Computed properties of AgZnPSO3 (P1)

This crystal was built from AgZnPO4 (I-4) by replacing 25% of the O by S in an ordered pattern.

Method
PBEsol: plane-wave DFT (VASP), gave the structure
HSE06: hybrid DFT (VASP), relaxed for itself
SevenNet-l3i5: machine-learned potential, relaxed for itself

Computing times, on virtual CPUs of a shared Intel Xeon server
Method | k-points | One run
PBEsol (VASP) | 6×6×6 | not given
r2SCAN (GPAW) | 6×6×6 | 13 min on 8 CPUs
LMBJ (VASP) | 6×6×6 | not given
sX-LDA (VASP) | 4×4×4 | not given
HSE06 (VASP) | 3×3×3 | not given
SevenNet-l3i5 | n/a | under 1 s on 1 CPU
One run is the wall time to compute the 7-atom cell from scratch, at fixed geometry with those k-points, plus any analysis of its bands, orbitals and charges, which differs between methods. Semilocal runs correct the energies, forces and stresses of HSE06 (VASP) for a coarse k-mesh, and a single run's time leaves them out.

The formation energy's elemental references include orthorhombic P and the S8 molecule. The HSE06 k-mesh is coarse, which can put its gap about 0.05 eV off.

Structure
{"space_group": "P1 (No. 1)", "abc_angstrom": [5.034, 5.107, 5.596], "angles": [64.78, 89.71, 60.79], "sites": [["S", "1a", 0.4693, 0.6583, 0.9149], ["O", "1a", 0.1022, 0.2399, 0.2641], ["O", "1a", 0.7656, 0.77, 0.3107], ["O", "1a", 0.653, 0.2981, 0.5039], ["P", "1a", 0.7731, 0.4827, 0.2775], ["Zn", "1a", 0.5173, 0.9989, 0.5117], ["Ag", "1a", 0.9695, 0.0522, 0.9673]]}

Properties
Property | PBEsol | HSE06 | SevenNet-l3i5
Band gap (eV) | 1.74 | 3.38 | n/a
Formation energy (eV/atom) | −1.362 | −1.479 | −1.330
Volume per atom (Å³) | 15.69 | 16.40 | 16.66
Mean static permittivity | 7.7 | n/a | n/a
Bulk modulus (GPa) | 57 | n/a | 46
Harmonic-mean electron mass (m_e) | 0.342 | 0.372 | n/a

In PBEsol the gap is indirect; the valence edge is mainly Ag d, O p and S p.

Stability
At 0 K, PBEsol finds no imaginary vibration at the zone centre, though SevenNet-l3i5 finds a vibration that is very soft or unstable. Its PBEsol energy of mixing from AgZnPO4 and AgZnPS4 in the I-4 structure is −17 meV/atom.